Relaxed structures from a DFT study of interstitial Ti in Sb2Te3 (R-3m)

They can include metastable forms and reference structures, such as a clean host or a free molecule. Learned potentials proposed many of the starting structures, and made any amorphous part.

A periodic cell (Sb38Te57Ti, charge +1, atomic moments summing to 0.8 μB), relaxed in r2SCAN+rVV10:
96
Lattice="-4.2864 9.8991 -10.3073 -15.0026 3.7122 0 -4.2864 12.3739 10.3073" pbc="T T T"
Sb -8.718 12.401 -8.465
Sb -17.166 12.435 -8.29
Sb -12.919 12.375 -8.345
Te -4.41 7.462 -6.691
Te -15.017 11.127 -6.664
Te -6.461 11.051 -6.685
Te -10.759 11.17 -6.693
Te -8.587 14.846 -6.714
Te -12.873 14.871 -6.688
Te -17.109 14.858 -6.619
Ti -6.174 8.825 -4.855
Te -18.966 13.833 -3.925
Te -8.648 9.891 -3.76
Te -6.482 6.124 -3.724
Te -10.767 6.174 -3.666
Te -17.16 9.893 -3.694
Te -14.954 13.615 -3.658
Te -10.704 13.608 -3.68
Te -6.432 13.649 -3.692
Te -12.869 17.32 -3.687
Te -8.571 17.329 -3.678
Te -12.85 9.883 -3.648
Te -17.117 17.395 -3.649
Sb -6.519 8.59 -2.099
Sb -8.721 4.935 -1.967
Sb -15.024 8.67 -2.018
Sb -8.497 12.349 -2.031
Sb -17.096 12.381 -2.043
Sb -12.831 12.373 -1.995
Sb -10.712 16.086 -2.042
Sb -6.422 16.136 -1.961
Sb -19.268 16.152 -2.038
Sb -17.12 19.83 -1.967
Sb -12.86 19.797 -2.021
Sb -8.594 19.798 -1.98
Sb -4.219 4.958 -1.925
Sb -10.819 8.596 -1.86
Sb -14.993 16.111 -1.942
Te -4.303 7.435 -0.063
Te -15.023 11.142 -0.062
Te -6.418 11.107 -0.073
Te -17.155 14.848 -0.053
Te -10.735 18.538 -0.059
Te -12.9 22.281 -0.065
Te -10.771 3.719 -0.029
Te -6.441 3.718 -0.008
Te -2.151 3.693 -0.047
Te -12.883 7.404 -0.046
Te -8.632 7.381 0.004
Te -10.703 11.118 -0.038
Te -8.583 14.834 -0.016
Te -12.851 14.858 -0.007
Te -19.294 18.561 -0.038
Te -14.993 18.57 -0.017
Te -21.46 22.293 -0.008
Te -17.144 22.287 0.011
Sb -10.753 21.011 1.785
Sb -10.65 6.234 1.858
Sb -17.201 9.897 1.872
Sb -12.88 9.886 1.92
Sb -8.587 9.9 1.934
Sb -4.296 9.881 1.932
Sb -6.435 13.529 1.876
Sb -15.044 13.602 1.896
Sb -8.619 17.179 1.885
Sb -17.161 17.303 1.916
Sb -12.87 17.28 1.946
Sb -19.345 21.015 1.928
Sb -6.435 6.195 1.961
Sb -10.758 13.547 1.953
Sb -15.06 21.062 1.956
Sb -14.947 6.132 2.082
Te -15.007 8.675 3.607
Te -10.73 8.677 3.597
Te -6.421 8.674 3.627
Te -8.561 12.347 3.612
Te -17.154 12.358 3.589
Te -12.889 12.353 3.609
Te -10.722 16.025 3.612
Te -6.453 16.039 3.585
Te -19.283 16.064 3.604
Te -15.009 16.074 3.605
Te -17.167 19.788 3.604
Te -12.798 19.84 3.663
Te -15.01 11.143 6.649
Te -10.73 11.147 6.616
Te -6.438 11.127 6.617
Te -17.159 14.828 6.625
Te -8.58 14.852 6.639
Te -19.32 18.557 6.604
Te -12.906 14.858 6.652
Sb -15.036 13.593 8.328
Sb -10.72 13.62 8.288
Sb -6.45 13.608 8.299
Sb -17.199 17.299 8.277
Te -19.287 16.091 10.291

A periodic cell (Sb38Te57Ti, charge +1, atomic moments summing to 0.8 μB), relaxed in r2SCAN+rVV10:
96
Lattice="-4.2864 9.8991 -10.3073 -15.0026 3.7122 0 -4.2864 12.3739 10.3073" pbc="T T T"
Sb -8.71 12.409 -8.445
Sb -17.17 12.439 -8.293
Sb -12.913 12.386 -8.332
Te -10.768 11.169 -6.659
Te -8.591 14.849 -6.679
Te -4.366 7.437 -6.635
Te -15.037 11.15 -6.634
Te -6.462 11.082 -6.628
Te -17.123 14.871 -6.617
Te -12.873 14.879 -6.649
Ti -6.191 8.807 -4.858
Te -18.984 13.799 -3.902
Te -6.461 6.087 -3.755
Te -8.678 9.918 -3.79
Te -10.762 6.175 -3.715
Te -17.157 9.888 -3.729
Te -12.86 9.885 -3.696
Te -14.96 13.617 -3.701
Te -10.702 13.605 -3.725
Te -6.425 13.636 -3.725
Te -12.862 17.324 -3.728
Te -8.569 17.321 -3.72
Te -17.126 17.378 -3.701
Sb -6.512 8.58 -2.109
Sb -10.722 16.079 -2.064
Sb -8.718 4.931 -2.004
Sb -15.032 8.656 -2.037
Sb -8.518 12.347 -2.043
Sb -17.094 12.365 -2.04
Sb -12.838 12.366 -2.02
Sb -15.003 16.105 -1.979
Sb -6.432 16.125 -1.986
Sb -19.284 16.15 -2.042
Sb -17.133 19.819 -1.991
Sb -12.867 19.793 -2.04
Sb -8.602 19.789 -2.006
Sb -4.227 4.945 -1.944
Sb -10.821 8.604 -1.901
Te -4.297 7.434 -0.062
Te -15.009 11.135 -0.051
Te -6.419 11.116 -0.072
Te -10.736 18.542 -0.053
Te -12.892 22.277 -0.056
Te -10.759 3.719 -0.038
Te -6.446 3.712 -0.002
Te -2.151 3.696 -0.049
Te -12.886 7.409 -0.046
Te -8.633 7.387 0.007
Te -10.708 11.116 -0.034
Te -8.585 14.834 -0.012
Te -17.15 14.85 -0.044
Te -12.856 14.861 -0.015
Te -19.29 18.567 -0.026
Te -14.997 18.571 -0.023
Te -21.453 22.284 -0.013
Te -17.153 22.287 0.005
Sb -10.736 21.024 1.819
Sb -10.646 6.237 1.892
Sb -17.186 9.901 1.895
Sb -8.569 9.91 1.949
Sb -6.422 13.541 1.909
Sb -15.028 13.609 1.921
Sb -8.601 17.184 1.898
Sb -17.143 17.316 1.944
Sb -6.428 6.209 1.976
Sb -12.864 9.891 1.958
Sb -4.286 9.891 1.954
Sb -10.747 13.559 1.973
Sb -12.854 17.284 1.959
Sb -19.332 21.031 1.954
Sb -15.049 21.071 1.96
Sb -14.962 6.147 2.078
Te -10.71 8.675 3.641
Te -17.159 12.358 3.627
Te -19.285 16.07 3.645
Te -15.008 16.077 3.648
Te -6.459 16.052 3.631
Te -15.011 8.665 3.656
Te -6.427 8.673 3.664
Te -12.89 12.355 3.653
Te -8.572 12.356 3.651
Te -10.727 16.031 3.654
Te -17.161 19.802 3.652
Te -12.809 19.839 3.684
Te -15.011 11.137 6.607
Te -10.73 11.145 6.584
Te -6.429 11.124 6.577
Te -17.165 14.823 6.583
Te -12.9 14.844 6.604
Te -8.579 14.846 6.6
Te -19.317 18.55 6.563
Sb -15.045 13.59 8.301
Sb -10.732 13.615 8.27
Sb -6.461 13.599 8.276
Sb -17.21 17.294 8.254
Te -4.292 12.378 10.271

A periodic cell (Sb38Te57Ti, charge +1, atomic moments summing to 0.8 μB), relaxed in r2SCAN+rVV10:
96
Lattice="-4.2864 9.8991 -10.3073 -15.0026 3.7122 0 -4.2864 12.3739 10.3073" pbc="T T T"
Te -19.268 13.633 -10.275
Sb -12.945 12.362 -8.387
Sb -17.133 12.366 -8.303
Sb -8.446 12.386 -8.322
Te -4.299 7.439 -6.662
Te -14.999 11.143 -6.615
Te -10.68 11.222 -6.584
Te -6.387 11.151 -6.638
Te -12.861 14.844 -6.644
Te -8.533 14.844 -6.648
Te -17.122 14.852 -6.611
Ti -10.925 8.549 -5.463
Te -8.629 9.866 -3.663
Te -6.391 6.153 -3.613
Te -10.7 6.291 -3.637
Te -17.142 9.901 -3.636
Te -12.751 9.861 -3.623
Te -4.268 9.912 -3.615
Te -6.427 13.624 -3.608
Te -14.986 13.654 -3.591
Te -10.719 13.68 -3.618
Te -17.151 17.343 -3.603
Te -12.878 17.348 -3.614
Te -8.555 17.337 -3.614
Sb -12.921 4.998 -2.078
Sb -15.005 8.591 -1.997
Sb -6.38 8.64 -1.961
Sb -8.446 4.93 -1.858
Sb -4.244 4.944 -1.948
Sb -17.101 12.386 -1.939
Sb -8.566 12.421 -1.944
Sb -12.815 12.5 -1.909
Sb -19.28 16.101 -1.922
Sb -10.686 16.149 -1.943
Sb -6.392 16.096 -1.905
Sb -15.001 16.16 -1.876
Sb -17.139 19.812 -1.93
Sb -12.852 19.795 -1.938
Sb -8.55 19.804 -1.931
Sb -10.689 8.686 -1.794
Te -10.716 3.728 0.033
Te -6.432 3.706 0.001
Te -2.1 3.704 0.029
Te -12.862 7.412 0.011
Te -4.295 7.414 -0.015
Te -14.984 11.118 0.007
Te -6.445 11.127 0.008
Te -17.146 14.844 0.04
Te -8.582 14.837 0.001
Te -12.853 14.852 0.018
Te -19.287 18.561 0.049
Te -10.732 18.582 0.039
Te -12.817 22.316 0.008
Te -8.538 7.417 0.052
Te -10.704 11.16 0.051
Te -15.02 18.583 0.075
Te -21.419 22.267 0.053
Te -17.14 22.26 0.063
Sb -6.443 13.583 1.947
Sb -10.633 21.095 1.872
Sb -14.959 6.208 2.024
Sb -10.705 6.186 1.999
Sb -6.431 6.174 2.018
Sb -17.118 9.916 1.969
Sb -12.846 9.896 1.976
Sb -8.578 9.895 2.014
Sb -4.316 9.868 1.965
Sb -15.015 13.563 1.97
Sb -10.721 13.602 2.038
Sb -17.169 17.259 2.027
Sb -12.929 17.325 2.007
Sb -8.603 17.318 1.994
Sb -19.33 21.023 2.036
Sb -14.923 21.104 2.097
Te -19.321 16.019 3.646
Te -6.422 8.649 3.685
Te -14.996 8.68 3.677
Te -10.712 8.666 3.683
Te -17.147 12.364 3.657
Te -12.86 12.359 3.678
Te -8.568 12.369 3.684
Te -15.002 16.051 3.683
Te -10.732 16.082 3.675
Te -6.48 16.078 3.654
Te -12.764 19.797 3.754
Te -17.449 19.597 3.924
Te -19.339 18.546 6.629
Te -14.992 11.143 6.709
Te -10.729 11.122 6.681
Te -6.428 11.127 6.71
Te -17.146 14.834 6.69
Te -12.85 14.849 6.702
Te -8.568 14.827 6.694
Sb -10.717 13.604 8.345
Sb -14.951 13.609 8.417
Sb -6.505 13.561 8.452

A periodic cell (Sb38Te57Ti, charge +1, atomic moments summing to 0.8 μB), relaxed in r2SCAN+rVV10:
96
Lattice="-4.2864 9.8991 -10.3073 -15.0026 3.7122 0 -4.2864 12.3739 10.3073" pbc="T T T"
Te -19.266 13.627 -10.27
Sb -12.935 12.381 -8.369
Sb -17.125 12.376 -8.282
Sb -8.448 12.389 -8.292
Te -4.289 7.438 -6.614
Te -15 11.148 -6.585
Te -6.393 11.148 -6.591
Te -10.7 11.249 -6.551
Te -17.126 14.857 -6.574
Te -12.863 14.851 -6.605
Te -8.541 14.856 -6.603
Ti -10.928 8.54 -5.457
Te -10.69 6.244 -3.683
Te -6.384 6.152 -3.652
Te -17.121 9.887 -3.673
Te -12.791 9.886 -3.674
Te -8.633 9.858 -3.694
Te -4.276 9.897 -3.658
Te -6.428 13.616 -3.651
Te -10.709 13.67 -3.657
Te -8.548 17.34 -3.653
Te -14.977 13.643 -3.636
Te -17.153 17.334 -3.644
Te -12.868 17.342 -3.648
Sb -12.91 4.986 -2.075
Sb -4.246 4.936 -1.969
Sb -14.997 8.597 -2.004
Sb -6.392 8.626 -1.967
Sb -17.109 12.374 -1.962
Sb -8.583 12.414 -1.959
Sb -10.692 16.137 -1.966
Sb -17.151 19.801 -1.955
Sb -12.865 19.789 -1.951
Sb -8.566 19.804 -1.961
Sb -8.451 4.919 -1.874
Sb -12.83 12.499 -1.919
Sb -19.297 16.089 -1.946
Sb -15.014 16.149 -1.907
Sb -6.408 16.086 -1.928
Sb -10.706 8.671 -1.825
Te -10.716 3.727 0.038
Te -6.422 3.709 -0.004
Te -2.109 3.708 0.034
Te -12.861 7.417 0.028
Te -8.546 7.419 0.048
Te -4.289 7.414 -0.008
Te -14.99 11.128 0.012
Te -6.443 11.126 0.016
Te -10.703 11.155 0.048
Te -17.148 14.842 0.03
Te -8.578 14.835 0.01
Te -12.849 14.855 0.014
Te -19.289 18.559 0.041
Te -10.726 18.581 0.035
Te -21.43 22.272 0.043
Te -12.813 22.31 0.004
Te -15.017 18.575 0.073
Te -17.145 22.264 0.06
Sb -10.628 21.086 1.908
Sb -14.951 6.214 2.046
Sb -10.694 6.197 2.024
Sb -6.421 6.18 2.035
Sb -17.109 9.918 2
Sb -12.837 9.906 1.999
Sb -8.572 9.902 2.035
Sb -4.305 9.88 1.991
Sb -15.004 13.577 1.99
Sb -6.431 13.591 1.981
Sb -17.153 17.26 2.036
Sb -12.908 17.335 2.03
Sb -8.595 17.33 2.019
Sb -19.339 21.042 2.035
Sb -10.71 13.61 2.058
Sb -14.937 21.107 2.096
Te -14.989 8.686 3.719
Te -10.721 8.671 3.723
Te -6.427 8.653 3.721
Te -17.144 12.372 3.697
Te -12.865 12.369 3.715
Te -8.573 12.368 3.726
Te -19.312 16.036 3.702
Te -15.009 16.066 3.724
Te -10.729 16.086 3.72
Te -6.474 16.076 3.698
Te -12.748 19.772 3.782
Te -17.438 19.625 3.895
Te -10.722 11.122 6.644
Te -17.143 14.845 6.644
Te -19.321 18.54 6.614
Te -14.993 11.146 6.673
Te -6.44 11.126 6.665
Te -12.846 14.845 6.674
Te -8.568 14.818 6.65
Sb -10.722 13.591 8.327
Sb -14.966 13.604 8.403
Sb -6.504 13.56 8.416

A periodic cell (Sb20Te30Ti, charge +1, atomic moments summing to 0.8 μB), relaxed in r2SCAN+rVV10:
51
Lattice="10.7161 -3.7122 0 -4.2864 2.4748 -10.3073 0 14.8487 0" pbc="T T T"
Te -0.022 2.469 -10.298
Te 2.175 6.204 -10.278
Te 0.034 9.914 -10.268
Te 4.295 9.896 -10.297
Sb 2.149 1.191 -8.374
Sb 6.434 1.163 -8.364
Sb -2.12 8.615 -8.388
Sb 2.081 8.722 -8.374
Sb -2.128 16.086 -8.368
Sb 4.322 4.849 -8.294
Sb 0.049 4.961 -8.316
Sb 0.015 12.434 -8.35
Sb 4.234 12.353 -8.345
Sb 6.372 8.628 -8.128
Te 4.259 0.008 -6.664
Te 6.442 3.639 -6.658
Te -2.14 3.694 -6.673
Te 2.159 3.712 -6.637
Te -0.025 7.439 -6.64
Te 2.082 11.186 -6.644
Te -0.021 14.898 -6.634
Te 4.189 7.399 -6.495
Te -2.03 11.051 -6.54
Te 6.354 11.308 -6.474
Ti 6.435 8.671 -5.216
Te 6.5 6.054 -3.825
Te 8.647 9.915 -3.814
Te 6.42 -1.155 -3.654
Te -0.02 2.465 -3.687
Te 8.595 2.474 -3.651
Te 2.163 6.139 -3.673
Te 0.077 9.842 -3.661
Te 4.222 9.955 -3.727
Te 2.167 13.59 -3.675
Te 4.282 2.5 -3.64
Sb 6.499 8.678 -2.165
Sb 8.532 -2.379 -2.022
Sb 2.086 1.23 -2.003
Sb 8.631 4.969 -1.972
Sb 6.419 1.311 -1.949
Sb -0.009 4.997 -1.944
Sb 4.264 4.952 -1.938
Sb 2.129 8.592 -1.94
Sb 0.075 12.309 -1.94
Sb 4.266 12.419 -1.914
Te 8.572 0.001 -0.003
Te 2.162 3.722 -0.019
Te 0.012 7.441 -0.017
Te 2.112 11.124 -0.04
Te 6.418 11.104 -0.004
Te 10.687 11.121 -0.036

A periodic cell (Sb38Te57Ti, charge +3, atomic moments summing to 0.8 μB), relaxed in r2SCAN+rVV10:
96
Lattice="-4.2864 9.8991 -10.3073 -15.0026 3.7122 0 -4.2864 12.3739 10.3073" pbc="T T T"
Sb -12.88 12.271 -8.377
Sb -17.155 12.373 -8.359
Sb -8.673 12.321 -8.349
Te -4.276 7.428 -6.653
Te -15.01 11.12 -6.682
Te -10.737 11.083 -6.667
Te -6.47 11.138 -6.662
Te -17.169 14.86 -6.67
Te -8.651 14.894 -6.654
Te -12.785 14.898 -6.635
Ti -10.735 16.113 -4.966
Te -10.735 6.211 -3.659
Te -6.451 6.181 -3.676
Te -17.155 9.891 -3.663
Te -4.306 9.898 -3.675
Te -15.036 13.607 -3.651
Te -10.725 13.6 -3.664
Te -12.903 17.348 -3.661
Te -8.544 17.37 -3.696
Te -12.894 9.908 -3.635
Te -8.576 9.909 -3.642
Te -6.417 13.605 -3.646
Te -17.141 17.319 -3.628
Sb -4.318 4.945 -1.984
Sb -8.586 4.959 -2.005
Sb -15.054 8.67 -1.968
Sb -10.726 8.7 -2.002
Sb -6.455 8.656 -1.99
Sb -17.197 12.365 -1.996
Sb -12.968 12.391 -1.967
Sb -19.296 16.069 -1.97
Sb -17.122 19.785 -1.983
Sb -12.831 4.977 -1.945
Sb -8.448 12.383 -1.899
Sb -15.062 16.031 -1.89
Sb -6.354 16.064 -1.933
Sb -12.791 19.884 -1.935
Sb -8.581 19.907 -1.909
Sb -10.711 16.085 -1.831
Te -0.015 0.016 -0.011
Te -10.714 3.733 0.014
Te -6.446 3.698 -0.029
Te -2.174 3.741 0.02
Te -12.862 7.441 0.047
Te -8.607 7.44 -0.028
Te -4.284 7.448 -0.006
Te -6.438 11.125 -0.021
Te -15.038 11.166 0.004
Te -10.726 11.152 0.027
Te -17.159 14.825 0.001
Te -12.867 14.839 -0.014
Te -8.57 14.852 -0.006
Te -14.999 18.542 -0.011
Te -19.301 18.562 -0.034
Te -10.718 18.579 0.003
Te -21.451 22.282 -0.011
Te -17.148 22.287 0.028
Te -12.874 22.289 0.008
Sb -6.49 6.174 1.789
Sb -10.826 6.24 1.949
Sb -17.154 9.941 1.95
Sb -8.722 9.893 1.905
Sb -19.334 21.019 1.941
Sb -15.039 20.986 1.95
Sb -15.059 6.221 1.986
Sb -12.894 9.932 1.96
Sb -4.241 9.859 2.016
Sb -14.991 13.628 1.982
Sb -10.716 13.619 1.997
Sb -6.449 13.582 1.985
Sb -17.129 17.326 1.967
Sb -12.859 17.337 1.985
Sb -8.576 17.329 2
Sb -10.736 21.039 1.996
Te -15.033 8.685 3.648
Te -10.768 8.701 3.648
Te -8.585 12.371 3.641
Te -19.291 16.085 3.637
Te -6.435 16.072 3.649
Te -17.171 19.788 3.633
Te -6.454 8.586 3.655
Te -17.123 12.395 3.667
Te -12.864 12.401 3.663
Te -15.01 16.107 3.655
Te -10.711 16.102 3.669
Te -12.86 19.786 3.654
Te -12.887 14.858 6.644
Te -8.584 14.868 6.646
Te -14.993 11.152 6.683
Te -10.703 11.152 6.664
Te -6.432 11.194 6.676
Te -17.156 14.891 6.691
Te -19.291 18.584 6.673
Sb -10.719 13.624 8.293
Sb -15.012 13.643 8.363
Sb -6.411 13.674 8.356

A periodic cell (Sb20Te30Ti, charge +3, atomic moments summing to 0.8 μB), relaxed in r2SCAN+rVV10:
51
Lattice="10.7161 -3.7122 0 -4.2864 2.4748 -10.3073 0 14.8487 0" pbc="T T T"
Te 0.001 2.493 -10.286
Ti 4.192 -0.034 -9.306
Sb 2.146 8.65 -8.358
Sb -0.007 12.356 -8.351
Sb 1.881 1.425 -8.262
Sb 6.662 1.396 -8.257
Sb 0.021 5.037 -8.336
Sb 4.313 5.009 -8.335
Sb 6.453 8.616 -8.331
Sb -2.101 8.719 -8.335
Sb 4.306 12.082 -8.315
Sb -2.163 16.088 -8.341
Te 4.379 0.08 -6.606
Te -2.093 3.73 -6.618
Te 2.136 3.778 -6.599
Te 6.46 3.789 -6.62
Te 0.006 7.479 -6.629
Te 4.28 7.468 -6.626
Te -2.154 11.178 -6.599
Te 2.12 11.153 -6.634
Te 6.42 11.15 -6.622
Te -0.051 14.888 -6.613
Te 6.487 6.159 -3.753
Te 8.589 9.9 -3.787
Te 2.13 13.637 -3.752
Te 6.425 -1.185 -3.745
Te 0.034 2.526 -3.703
Te 4.323 2.508 -3.712
Te 8.62 2.466 -3.69
Te 2.192 6.186 -3.713
Te 0.045 9.887 -3.725
Te 4.297 9.902 -3.724
Sb 8.545 -2.458 -2.217
Sb 8.59 4.931 -2.059
Sb 6.427 8.661 -2.083
Sb 0.03 12.367 -2.052
Sb 4.231 12.386 -2.068
Sb 2.135 1.302 -2.041
Sb 6.405 1.279 -1.987
Sb 0.039 5.013 -1.964
Sb 4.322 4.99 -2.038
Sb 2.156 8.695 -2.001
Te 0.08 0 -0.059
Te 6.315 11.101 -0.111
Te 2.141 11.164 -0.057
Te 8.592 0.089 -0.02
Te 6.454 3.735 -0.006
Te 2.216 3.756 -0.024
Te 8.578 7.431 -0.005
Te 0.024 7.454 -0.002
Te 4.317 7.465 -0.018

A periodic cell (Sb38Te57Ti, charge +3, atomic moments summing to 0.8 μB), relaxed in r2SCAN+rVV10:
96
Lattice="-4.2864 9.8991 -10.3073 -15.0026 3.7122 0 -4.2864 12.3739 10.3073" pbc="T T T"
Te -4.296 9.9 -10.289
Sb -6.358 8.725 -8.334
Sb -17.128 12.379 -8.332
Sb -12.864 12.36 -8.317
Sb -8.582 12.362 -8.346
Te -10.712 11.125 -6.656
Te -12.853 14.843 -6.656
Te -8.59 14.829 -6.659
Te -4.258 7.444 -6.636
Te -14.998 11.137 -6.642
Te -6.427 11.15 -6.643
Te -17.139 14.849 -6.642
Te -15.029 13.551 -3.754
Te -17.169 9.886 -3.664
Te -12.852 9.86 -3.682
Te -10.717 13.615 -3.664
Te -6.438 13.632 -3.653
Te -17.2 17.352 -3.722
Te -12.829 17.367 -3.74
Te -8.559 17.373 -3.708
Te -10.714 6.204 -3.63
Te -6.434 6.183 -3.639
Te -8.573 9.901 -3.644
Te -4.293 9.901 -3.638
Sb -14.988 16.078 -2.276
Sb -4.277 4.941 -1.954
Sb -14.998 8.632 -2.025
Sb -10.688 8.678 -1.962
Sb -6.425 8.664 -1.96
Sb -12.862 12.347 -2.025
Sb -17.156 12.36 -1.978
Sb -8.561 12.396 -1.956
Sb -19.299 16.109 -1.972
Sb -10.708 16.086 -2.019
Sb -6.427 16.13 -2.026
Sb -17.166 19.816 -1.977
Sb -8.506 19.866 -2.046
Sb -12.791 4.991 -1.937
Sb -8.535 4.963 -1.948
Sb -12.858 19.821 -1.938
Te -12.816 14.827 -0.11
Te -10.717 3.71 0.008
Te -6.433 3.705 0.005
Te -2.139 3.717 0.017
Te -12.863 7.438 0.012
Te -8.577 7.423 0.004
Te -4.279 7.43 0.001
Te -10.738 11.149 -0.016
Te -6.429 11.148 -0.006
Te -14.996 11.163 0.049
Te -17.166 14.831 -0.026
Te -8.591 14.869 -0.014
Te -19.334 18.592 -0.017
Te -15.001 18.575 -0.042
Te -21.449 22.282 0.019
Te -17.147 22.262 0
Te -12.854 22.261 -0.001
Te -10.723 18.55 0.053
Ti -14.941 16.051 1.157
Sb -8.606 9.88 1.946
Sb -4.343 9.855 1.929
Sb -10.7 13.6 1.901
Sb -19.326 21.071 1.937
Sb -14.996 6.182 1.977
Sb -10.733 6.169 1.968
Sb -6.47 6.156 1.95
Sb -17.191 9.811 1.959
Sb -12.853 9.831 1.973
Sb -6.507 13.603 1.96
Sb -8.486 17.353 1.981
Sb -15.003 21.031 1.969
Sb -15.005 13.294 2.1
Sb -17.427 17.436 2.068
Sb -12.552 17.471 2.058
Te -6.449 8.655 3.62
Te -8.598 12.369 3.633
Te -15.006 8.643 3.657
Te -10.705 8.653 3.654
Te -17.186 12.335 3.683
Te -12.807 12.325 3.681
Te -19.381 16.077 3.688
Te -10.658 16.065 3.682
Te -6.421 16.085 3.657
Te -17.17 19.841 3.67
Te -12.839 19.82 3.685
Te -15.135 16.122 3.794
Te -15.002 11.162 6.649
Te -6.419 11.175 6.645
Te -10.707 11.145 6.675
Te -8.58 14.848 6.665
Te -17.136 14.883 6.657
Te -12.86 14.85 6.665
Te -19.284 18.577 6.67
Sb -10.69 13.618 8.349
Sb -14.935 13.637 8.357
Sb -6.419 13.603 8.351

A periodic cell (Sb20Te30Ti, charge +4), relaxed in HSE06:
51
Lattice="10.7161 -3.7122 0 -4.2864 2.4748 -10.3073 0 14.8487 0" pbc="T T T"
Te 4.288 2.423 -10.278
Te 0.008 2.46 -10.294
Te -0.008 9.887 -10.265
Te 4.308 9.906 -10.302
Te -2.12 13.59 -10.271
Te 2.154 13.593 -10.279
Te -4.274 17.306 -10.284
Ti 4.224 7.345 -9.375
Sb 6.45 1.14 -8.31
Sb 2.14 1.161 -8.328
Sb 4.315 4.572 -8.325
Sb -0.024 4.867 -8.299
Sb -2.157 8.627 -8.298
Sb 0.026 12.426 -8.322
Sb 4.307 12.4 -8.322
Sb -2.107 16.091 -8.311
Sb 1.871 8.829 -8.245
Sb 6.684 8.787 -8.212
Te 4.302 7.423 -6.696
Te 4.281 -0.016 -6.627
Te -2.166 3.699 -6.59
Te 2.134 3.676 -6.642
Te 6.417 3.67 -6.617
Te -0.062 7.417 -6.605
Te -2.094 11.122 -6.591
Te 2.126 11.176 -6.596
Te 6.451 11.175 -6.609
Te 0.007 14.863 -6.625
Te 6.449 -1.302 -3.68
Te 0.031 2.426 -3.668
Te 8.562 2.413 -3.738
Te 2.12 6.16 -3.68
Te 6.404 6.201 -3.698
Te 0.021 9.905 -3.678
Te 4.309 9.893 -3.667
Te 2.182 13.578 -3.66
Te 4.292 2.436 -3.641
Te 8.617 9.862 -3.643
Sb 8.535 4.926 -2.232
Sb 8.589 -2.552 -2.025
Sb 2.159 1.233 -1.953
Sb 6.409 1.184 -2.011
Sb 0.008 4.884 -2.012
Sb 4.198 4.937 -2.004
Sb 2.119 8.696 -2.017
Sb 6.385 8.669 -1.976
Sb 0.044 12.407 -1.951
Sb 4.312 12.399 -1.997
Te 2.14 3.699 -0.022
Te 6.338 3.655 -0.028
Te 0.052 7.388 -0.022

A periodic cell (Sb20Te30Ti, charge +3, net moment 1 μB), relaxed in HSE06:
51
Lattice="10.7161 -3.7122 0 -4.2864 2.4748 -10.3073 0 14.8487 0" pbc="T T T"
Te 4.291 2.493 -10.294
Te 2.169 6.242 -10.302
Te -0.015 9.918 -10.22
Te 2.14 13.669 -10.229
Sb 6.444 8.647 -8.568
Sb -2.191 8.542 -8.358
Sb 2.044 8.751 -8.385
Sb 4.211 12.43 -8.419
Sb -2.076 16.092 -8.396
Sb 6.432 1.147 -8.329
Sb 2.181 1.287 -8.287
Sb 4.319 4.84 -8.341
Sb 0.017 5.004 -8.324
Sb 0.045 12.497 -8.206
Te 6.428 11.084 -6.763
Te 4.278 0.023 -6.652
Te -2.122 3.707 -6.684
Te 6.414 3.651 -6.678
Te -0.033 7.469 -6.657
Te 4.392 7.508 -6.703
Te -2.221 11.175 -6.69
Te 2.163 3.77 -6.644
Te 2.099 11.202 -6.646
Te -0.001 14.941 -6.596
Ti 6.436 8.762 -5.155
Te -0.014 2.436 -3.692
Te 8.577 2.482 -3.692
Te 2.148 6.12 -3.692
Te 0.052 9.87 -3.66
Te 2.184 13.608 -3.661
Te 6.453 -1.119 -3.65
Te 4.286 2.521 -3.618
Te 6.419 6.307 -3.599
Te 4.392 9.888 -3.599
Te 8.529 9.874 -3.629
Sb -0.055 4.923 -2.077
Sb 8.51 -2.407 -2.033
Sb 2.14 1.225 -2.016
Sb 8.608 4.982 -1.998
Sb 2.026 8.524 -2.025
Sb 4.331 12.556 -1.998
Sb 6.435 1.374 -1.947
Sb 4.216 4.962 -1.876
Sb 6.381 8.707 -1.751
Sb 0.124 12.309 -1.839
Te -0.007 7.4 -0.115
Te 2.189 11.157 -0.088
Te 4.304 0.026 -0.024
Te 2.137 3.732 -0.004
Te 8.585 7.431 -0.013
Te 10.705 11.122 -0.011

A periodic cell (Sb20Te30Ti, charge +2, net moment 2 μB), relaxed in HSE06:
51
Lattice="10.7161 -3.7122 0 -4.2864 2.4748 -10.3073 0 14.8487 0" pbc="T T T"
Te -0.01 9.918 -10.28
Te 4.307 9.914 -10.277
Te 2.149 13.648 -10.265
Sb 6.464 8.654 -8.498
Sb 2.129 8.714 -8.384
Sb -2.07 16.117 -8.384
Sb 6.42 1.186 -8.343
Sb 2.168 1.254 -8.304
Sb 4.297 4.884 -8.332
Sb 0.022 5.005 -8.331
Sb -2.171 8.581 -8.347
Sb 4.261 12.383 -8.34
Sb 0.082 12.451 -8.346
Te -2.143 3.733 -6.684
Te 6.409 3.689 -6.669
Te 2.145 3.756 -6.655
Te 4.209 7.42 -6.661
Te -0.019 7.453 -6.676
Te -2.106 11.135 -6.693
Te 2.118 11.182 -6.657
Te 6.431 11.216 -6.654
Te 4.266 0.039 -6.649
Te 0.001 14.909 -6.649
Ti 6.422 8.694 -5.25
Te 6.441 -1.174 -3.663
Te -0.017 2.465 -3.674
Te 8.579 2.504 -3.657
Te 2.125 6.169 -3.651
Te 2.167 13.601 -3.652
Te 4.276 2.509 -3.638
Te 6.431 6.232 -3.642
Te 0.052 9.886 -3.649
Te 4.325 9.888 -3.604
Te 8.598 9.903 -3.645
Sb 8.546 -2.405 -1.996
Sb 2.124 1.226 -1.986
Sb 6.428 1.341 -1.977
Sb -0.031 4.941 -2.018
Sb 8.616 4.986 -1.977
Sb 4.338 12.522 -1.978
Sb 4.205 4.961 -1.916
Sb 2.074 8.592 -1.944
Sb 6.4 8.713 -1.862
Sb 0.067 12.341 -1.925
Te 10.702 -3.704 -0.018
Te 4.286 0.021 -0.028
Te 8.565 0.023 -0.009
Te 2.135 3.727 -0.014
Te 6.441 3.749 -0.006
Te -0.01 7.434 -0.049
Te 2.141 11.148 -0.017
